Relaxed structures: Sn3Se4Te2

Hydrostatic pressure was applied to Sn3Se4Te2. The atoms and the lattice relaxed at each pressure.

Sn3Se4Te2 (P3m1), relaxed in LDA (VASP):
{"group": "P3m1", "cell": {"a": 3.867, "c": 18.255}, "sites": [["Se", "1b", "1/3", "2/3", 0.4261], ["Se", "1c", "2/3", "1/3", 0.2537], ["Se", "1c", "2/3", "1/3", 0.5676], ["Se", "1c", "2/3", "1/3", 0.9081], ["Sn", "1a", 0, 0, 0.3402], ["Sn", "1a", 0, 0, 0.6536], ["Sn", "1a", 0, 0, 0.9953], ["Te", "1b", "1/3", "2/3", 0.0982], ["Te", "1b", "1/3", "2/3", 0.7573]]}

Sn3Se4Te2 (P3m1), relaxed in r2SCAN+D3(BJ)-ATM+SOC (our DFT code):
{"group": "P3m1", "cell": {"a": 3.921, "c": 19.327}, "sites": [["Se", "1b", "1/3", "2/3", 0.4189], ["Se", "1c", "2/3", "1/3", 0.2588], ["Se", "1c", "2/3", "1/3", 0.575], ["Se", "1c", "2/3", "1/3", 0.9158], ["Sn", "1a", 0, 0, 0.3391], ["Sn", "1a", 0, 0, 0.6554], ["Sn", "1a", 0, 0, 0.9966], ["Te", "1b", "1/3", "2/3", 0.0906], ["Te", "1b", "1/3", "2/3", 0.7499]]}

Sn3Se4Te2 (P3m1), at 1 GPa, relaxed in r2SCAN+D3(BJ) (our DFT code):
{"group": "P3m1", "cell": {"a": 3.903, "c": 18.71}, "sites": [["Se", "1b", "1/3", "2/3", 0.4217], ["Se", "1c", "2/3", "1/3", 0.2565], ["Se", "1c", "2/3", "1/3", 0.572], ["Se", "1c", "2/3", "1/3", 0.9132], ["Sn", "1a", 0, 0, 0.3394], ["Sn", "1a", 0, 0, 0.6551], ["Sn", "1a", 0, 0, 0.9968], ["Te", "1b", "1/3", "2/3", 0.0932], ["Te", "1b", "1/3", "2/3", 0.752]]}

Sn3Se4Te2 (P3m1), at 1 GPa, relaxed in rVV10 (our DFT code) (doubtful: it relaxed to a cell whose proportions differ from the given one's by over 8%):
{"group": "P3m1", "cell": {"a": 4.101, "c": 17.116}, "sites": [["Se", "1b", "1/3", "2/3", 0.4311], ["Se", "1c", "2/3", "1/3", 0.2465], ["Se", "1c", "2/3", "1/3", 0.563], ["Se", "1c", "2/3", "1/3", 0.902], ["Sn", "1a", 0, 0, 0.3397], ["Sn", "1a", 0, 0, 0.6552], ["Sn", "1a", 0, 0, 0.9967], ["Te", "1b", "1/3", "2/3", 0.1032], ["Te", "1b", "1/3", "2/3", 0.7626]]}

Sn3Se4Te2 (P3m1), at 1 GPa, relaxed in LDA (VASP) (doubtful: it relaxed to a cell whose proportions differ from the given one's by over 8%):
{"group": "P3m1", "cell": {"a": 3.922, "c": 17.04}, "sites": [["Se", "1b", "1/3", "2/3", 0.4313], ["Se", "1c", "2/3", "1/3", 0.248], ["Se", "1c", "2/3", "1/3", 0.5627], ["Se", "1c", "2/3", "1/3", 0.9021], ["Sn", "1a", 0, 0, 0.3402], ["Sn", "1a", 0, 0, 0.6543], ["Sn", "1a", 0, 0, 0.9959], ["Te", "1b", "1/3", "2/3", 0.1031], ["Te", "1b", "1/3", "2/3", 0.7625]]}

Sn3Se4Te2 (P3m1), at 1 GPa, relaxed in r2SCAN+D3(BJ)-ATM+SOC (our DFT code):
{"group": "P3m1", "cell": {"a": 3.904, "c": 18.77}, "sites": [["Se", "1b", "1/3", "2/3", 0.4213], ["Se", "1c", "2/3", "1/3", 0.2567], ["Se", "1c", "2/3", "1/3", 0.5722], ["Se", "1c", "2/3", "1/3", 0.9135], ["Sn", "1a", 0, 0, 0.3393], ["Sn", "1a", 0, 0, 0.6549], ["Sn", "1a", 0, 0, 0.9967], ["Te", "1b", "1/3", "2/3", 0.0934], ["Te", "1b", "1/3", "2/3", 0.752]]}

Sn3Se4Te2 (P3m1), at 1 GPa, relaxed in HSE06+D3(BJ) (our DFT code):
{"group": "P3m1", "cell": {"a": 3.859, "c": 17.943}, "sites": [["Se", "1b", "1/3", "2/3", 0.4237], ["Se", "1c", "2/3", "1/3", 0.2529], ["Se", "1c", "2/3", "1/3", 0.5702], ["Se", "1c", "2/3", "1/3", 0.9103], ["Sn", "1a", 0, 0, 0.3387], ["Sn", "1a", 0, 0, 0.6561], ["Sn", "1a", 0, 0, 0.9968], ["Te", "1b", "1/3", "2/3", 0.0959], ["Te", "1b", "1/3", "2/3", 0.7555]]}

Sn3Se4Te2 (P3m1), at 2 GPa, relaxed in r2SCAN+D3(BJ) (our DFT code):
{"group": "P3m1", "cell": {"a": 3.886, "c": 18.334}, "sites": [["Se", "1b", "1/3", "2/3", 0.4232], ["Se", "1c", "2/3", "1/3", 0.2548], ["Se", "1c", "2/3", "1/3", 0.5703], ["Se", "1c", "2/3", "1/3", 0.9116], ["Sn", "1a", 0, 0, 0.3394], ["Sn", "1a", 0, 0, 0.6549], ["Sn", "1a", 0, 0, 0.9968], ["Te", "1b", "1/3", "2/3", 0.0951], ["Te", "1b", "1/3", "2/3", 0.7537]]}

Sn3Se4Te2 (P3m1), at 2 GPa, relaxed in rVV10 (our DFT code) (doubtful: it relaxed to a cell whose proportions differ from the given one's by over 8%):
{"group": "P3m1", "cell": {"a": 4.082, "c": 16.942}, "sites": [["Se", "1b", "1/3", "2/3", 0.4318], ["Se", "1c", "2/3", "1/3", 0.2456], ["Se", "1c", "2/3", "1/3", 0.5622], ["Se", "1c", "2/3", "1/3", 0.9011], ["Sn", "1a", 0, 0, 0.3397], ["Sn", "1a", 0, 0, 0.6552], ["Sn", "1a", 0, 0, 0.9968], ["Te", "1b", "1/3", "2/3", 0.1042], ["Te", "1b", "1/3", "2/3", 0.7634]]}

Sn3Se4Te2 (P3m1), at 2 GPa, relaxed in LDA (VASP) (doubtful: it relaxed to a cell whose proportions differ from the given one's by over 8%):
{"group": "P3m1", "cell": {"a": 3.946, "c": 16.521}, "sites": [["Se", "1b", "1/3", "2/3", 0.4329], ["Se", "1c", "2/3", "1/3", 0.2449], ["Se", "1c", "2/3", "1/3", 0.5605], ["Se", "1c", "2/3", "1/3", 0.9006], ["Sn", "1a", 0, 0, 0.3398], ["Sn", "1a", 0, 0, 0.6544], ["Sn", "1a", 0, 0, 0.9968], ["Te", "1b", "1/3", "2/3", 0.1059], ["Te", "1b", "1/3", "2/3", 0.7642]]}

Sn3Se4Te2 (P3m1), at 2 GPa, relaxed in r2SCAN+D3(BJ)-ATM+SOC (our DFT code):
{"group": "P3m1", "cell": {"a": 3.89, "c": 18.42}, "sites": [["Se", "1b", "1/3", "2/3", 0.4229], ["Se", "1c", "2/3", "1/3", 0.2551], ["Se", "1c", "2/3", "1/3", 0.5706], ["Se", "1c", "2/3", "1/3", 0.9119], ["Sn", "1a", 0, 0, 0.3393], ["Sn", "1a", 0, 0, 0.6548], ["Sn", "1a", 0, 0, 0.9967], ["Te", "1b", "1/3", "2/3", 0.095], ["Te", "1b", "1/3", "2/3", 0.7537]]}

Sn3Se4Te2 (P3m1), at 2 GPa, relaxed in HSE06+D3(BJ) (our DFT code):
{"group": "P3m1", "cell": {"a": 3.843, "c": 17.708}, "sites": [["Se", "1b", "1/3", "2/3", 0.4252], ["Se", "1c", "2/3", "1/3", 0.2521], ["Se", "1c", "2/3", "1/3", 0.5684], ["Se", "1c", "2/3", "1/3", 0.9092], ["Sn", "1a", 0, 0, 0.3391], ["Sn", "1a", 0, 0, 0.6555], ["Sn", "1a", 0, 0, 0.9968], ["Te", "1b", "1/3", "2/3", 0.0973], ["Te", "1b", "1/3", "2/3", 0.7563]]}

Sn3Se4Te2 (P3m1), at 3 GPa, relaxed in r2SCAN+D3(BJ) (our DFT code):
{"group": "P3m1", "cell": {"a": 3.87, "c": 18.08}, "sites": [["Se", "1b", "1/3", "2/3", 0.4244], ["Se", "1c", "2/3", "1/3", 0.2536], ["Se", "1c", "2/3", "1/3", 0.569], ["Se", "1c", "2/3", "1/3", 0.9104], ["Sn", "1a", 0, 0, 0.3394], ["Sn", "1a", 0, 0, 0.6547], ["Sn", "1a", 0, 0, 0.9968], ["Te", "1b", "1/3", "2/3", 0.0966], ["Te", "1b", "1/3", "2/3", 0.7551]]}

Sn3Se4Te2 (P3m1), at 3 GPa, relaxed in rVV10 (our DFT code) (doubtful: it relaxed to a cell whose proportions differ from the given one's by over 8%):
{"group": "P3m1", "cell": {"a": 4.066, "c": 16.79}, "sites": [["Se", "1b", "1/3", "2/3", 0.4325], ["Se", "1c", "2/3", "1/3", 0.2448], ["Se", "1c", "2/3", "1/3", 0.5613], ["Se", "1c", "2/3", "1/3", 0.9007], ["Sn", "1a", 0, 0, 0.3397], ["Sn", "1a", 0, 0, 0.6549], ["Sn", "1a", 0, 0, 0.997], ["Te", "1b", "1/3", "2/3", 0.1052], ["Te", "1b", "1/3", "2/3", 0.7639]]}

Sn3Se4Te2 (P3m1), at 3 GPa, relaxed in LDA (VASP) (doubtful: it relaxed to a cell whose proportions differ from the given one's by over 8%):
{"group": "P3m1", "cell": {"a": 3.936, "c": 16.372}, "sites": [["Se", "1b", "1/3", "2/3", 0.4338], ["Se", "1c", "2/3", "1/3", 0.2441], ["Se", "1c", "2/3", "1/3", 0.5596], ["Se", "1c", "2/3", "1/3", 0.8999], ["Sn", "1a", 0, 0, 0.3399], ["Sn", "1a", 0, 0, 0.6543], ["Sn", "1a", 0, 0, 0.9969], ["Te", "1b", "1/3", "2/3", 0.1067], ["Te", "1b", "1/3", "2/3", 0.7647]]}

Sn3Se4Te2 (P3m1), at 3 GPa, relaxed in r2SCAN+D3(BJ)-ATM+SOC (our DFT code):
{"group": "P3m1", "cell": {"a": 3.874, "c": 18.141}, "sites": [["Se", "1b", "1/3", "2/3", 0.4242], ["Se", "1c", "2/3", "1/3", 0.2538], ["Se", "1c", "2/3", "1/3", 0.5691], ["Se", "1c", "2/3", "1/3", 0.9106], ["Sn", "1a", 0, 0, 0.3394], ["Sn", "1a", 0, 0, 0.6546], ["Sn", "1a", 0, 0, 0.9967], ["Te", "1b", "1/3", "2/3", 0.0967], ["Te", "1b", "1/3", "2/3", 0.755]]}

Sn3Se4Te2 (P3m1), at 3 GPa, relaxed in HSE06+D3(BJ) (our DFT code):
{"group": "P3m1", "cell": {"a": 3.828, "c": 17.525}, "sites": [["Se", "1b", "1/3", "2/3", 0.4263], ["Se", "1c", "2/3", "1/3", 0.2513], ["Se", "1c", "2/3", "1/3", 0.5672], ["Se", "1c", "2/3", "1/3", 0.9082], ["Sn", "1a", 0, 0, 0.3392], ["Sn", "1a", 0, 0, 0.6552], ["Sn", "1a", 0, 0, 0.9968], ["Te", "1b", "1/3", "2/3", 0.0985], ["Te", "1b", "1/3", "2/3", 0.7573]]}
